Relaxed structures: InAs

In InAs, every As atom was replaced by N, P or Sb. Each began in the structure of InAs, and the atoms and the lattice relaxed within its symmetry.

InAs (P63mc), relaxed in TPSS (VASP):
{"group": "P6_3mc", "cell": {"a": 4.349, "c": 7.133}, "sites": [["As", "2b", "1/3", "2/3", 0.3751], ["In", "2b", "1/3", "2/3", 0.0004]]}

InN (P63mc), relaxed in TPSS (VASP):
{"group": "P6_3mc", "cell": {"a": 3.58, "c": 5.766}, "sites": [["In", "2b", "1/3", "2/3", 0.9979], ["N", "2b", "1/3", "2/3", 0.3776]]}

InP (P63mc), held on the lattice of InAs, relaxed in r2SCAN (VASP):
{"group": "P6_3mc", "cell": {"a": 4.307, "c": 7.078}, "sites": [["In", "2b", "1/3", "2/3", 0.0003], ["P", "2b", "1/3", "2/3", 0.3752]]}

InP (P63mc), held on the lattice of InAs, relaxed in TPSS (VASP):
{"group": "P6_3mc", "cell": {"a": 4.349, "c": 7.133}, "sites": [["In", "2b", "1/3", "2/3", 0], ["P", "2b", "1/3", "2/3", 0.3755]]}
